Relaxed structures: Cd3ZnSe2Te2

In Cd3ZnSe2Te2, a fraction x of the Se atoms was replaced by S. Every composition used one cell of 8 atoms with 2 of these sites, and the atoms and the lattice relaxed.

Cd3ZnSe2Te2 (Cmm2), relaxed in PBEsol (our DFT code):
{"group": "Cmm2", "cell": {"a": 8.714, "b": 8.778, "c": 6.16}, "sites": [["Cd", "2b", 0, 0.5, 0.0139], ["Cd", "4c", 0.25, 0.25, 0.4813], ["Se", "4d", 0.2386, 0, 0.2397], ["Te", "4e", 0, 0.2386, 0.7621], ["Zn", "2a", 0, 0, 0.02]]}

Cd3ZnSe2Te2 (Cmm2), relaxed in PBE+D4 (CP2K):
{"group": "Cmm2", "cell": {"a": 8.781, "b": 8.851, "c": 6.21}, "sites": [["Cd", "2b", 0, 0.5, 0.0169], ["Cd", "4c", 0.25, 0.25, 0.481], ["Se", "4d", 0.2378, 0, 0.2397], ["Te", "4e", 0, 0.2394, 0.7623], ["Zn", "2a", 0, 0, 0.0172]]}

Cd3ZnSeSTe2 (Cm), relaxed in PBE (GPAW):
{"group": "Cm", "cell": {"a": 8.757, "b": 8.836, "c": 6.193, "beta": 90.18}, "sites": [["Cd", "2a", 0.4933, 0, 0.0169], ["Cd", "4b", 0.2488, 0.2449, 0.476], ["S", "2a", 0.2388, 0, 0.2406], ["Se", "2a", 0.2619, 0.5, 0.239], ["Te", "4b", 0.4998, 0.2618, 0.7622], ["Zn", "2a", 0.0086, 0, 0.0271]]}

Cd3ZnSeSTe2 (Cm), relaxed in r2SCAN (our DFT code):
{"group": "Cm", "cell": {"a": 8.693, "b": 8.786, "c": 6.137, "beta": 90.21}, "sites": [["Cd", "2a", 0.4934, 0, 0.0194], ["Cd", "4b", 0.249, 0.2447, 0.4745], ["S", "2a", 0.2377, 0, 0.2399], ["Se", "2a", 0.2628, 0.5, 0.239], ["Te", "4b", 0, 0.2383, 0.763], ["Zn", "2a", 0.0081, 0, 0.0269]]}

Cd3ZnSeSTe2 (Cm), relaxed in PBE+D4 (CP2K):
{"group": "Cm", "cell": {"a": 8.676, "b": 8.778, "c": 6.131, "beta": 90.26}, "sites": [["Cd", "2a", 0.4929, 0, 0.0187], ["Cd", "4b", 0.2499, 0.2437, 0.4741], ["S", "2a", 0.2378, 0, 0.2392], ["Se", "2a", 0.2616, 0.5, 0.2402], ["Te", "4b", 0.0008, 0.238, 0.7629], ["Zn", "2a", 0.0063, 0, 0.028]]}

Cd3ZnS2Te2 (Cmm2), relaxed in PBEsol (our DFT code):
{"group": "Cmm2", "cell": {"a": 8.507, "b": 8.626, "c": 6.016}, "sites": [["Cd", "2b", 0, 0.5, 0.0229], ["Cd", "4c", 0.25, 0.25, 0.4679], ["S", "4d", 0.2377, 0, 0.2399], ["Te", "4e", 0, 0.2375, 0.7631], ["Zn", "2a", 0, 0, 0.0353]]}

Cd3ZnS2Te2 (Cmm2), relaxed in PBE (GPAW):
{"group": "Cmm2", "cell": {"a": 8.649, "b": 8.756, "c": 6.12}, "sites": [["Cd", "2b", 0, 0.5, 0.0211], ["Cd", "4c", 0.25, 0.25, 0.4695], ["S", "4d", 0.2379, 0, 0.24], ["Te", "4e", 0, 0.2378, 0.7627], ["Zn", "2a", 0, 0, 0.0345]]}

Cd3ZnS2Te2 (Cmm2), relaxed in PBE+D4 (CP2K):
{"group": "Cmm2", "cell": {"a": 8.574, "b": 8.708, "c": 6.053}, "sites": [["Cd", "2b", 0, 0.5, 0.0264], ["Cd", "4c", 0.25, 0.25, 0.4673], ["S", "4d", 0.2367, 0, 0.2399], ["Te", "4e", 0, 0.2385, 0.7636], ["Zn", "2a", 0, 0, 0.0321]]}
